Crystal record: Ga4Al3N4Sb3 (Cm)

This crystal was built from Ga4Al3N4P3 (Cm; itself made from GaN by substitution) by replacing P by Sb.

The geometry is from PBEsol (VASP, 520 eV cutoff) under symmetry constraints. Values from the machine-learned potential MACE-MPA-0 follow a separate relaxation.

Computing times, on virtual CPUs of a shared server
Method | k-points | Work | Runs | Total CPU time
PBEsol (VASP) | 10×10×3 | 4 cells of 14 atoms, relaxed | 31 | 6.4 h
r2SCAN (VASP) | 10×10×3 | 2 cells of 14 atoms, relaxed | 8 | 8.7 h
MACE-MPA-0 | n/a | 4 cells of 14 atoms, relaxed, some with phonons and elastic constants | 342 | 4.6 min
This crystal was computed as one of a series. A total includes any relaxation, mostly from another method's geometry, and further runs for band edges, spin states, other properties or references, whose cells and meshes can differ.

The cell's proportions changed by 30% as it relaxed. The density of states is a broadened average over interpolated bands, and can be 20% or more from the value at the Fermi level itself.

The crystal is monoclinic (Cm). Its primitive cell in POSCAR format:
Ga4Al3N4Sb3
1.0
5.7655 -1.6065 0.0481
5.7655 1.6065 0.0481
-0.9897 0 12.4031
N Al Sb Ga
4 3 3 4
Direct
0.6233 0.6233 0.7121
0.3188 0.3188 0.5693
0.4627 0.4627 0.0643
0.1712 0.1712 0.9585
0.0193 0.0193 0.008
0.4631 0.4631 0.6549
0.2976 0.2976 0.0668
0.9012 0.9012 0.818
0.0526 0.0526 0.4439
0.7553 0.7553 0.2431
0.6854 0.6854 0.8642
0.1749 0.1749 0.639
0.8271 0.8271 0.475
0.4974 0.4974 0.2328

At 0 K, MACE-MPA-0 finds a vibration that is very soft or unstable.

Property | Method and value
Formation energy (eV/atom) | PBEsol gives −0.323, MACE-MPA-0 gives −0.277
Volume per atom (Å³) | PBEsol gives 16.42, MACE-MPA-0 gives 17.10
Bulk modulus (GPa) | MACE-MPA-0 gives 77
Density of states within 0.4 eV of E_F (states/eV per atom) | PBEsol gives 0.17

It has no band gap in PBEsol.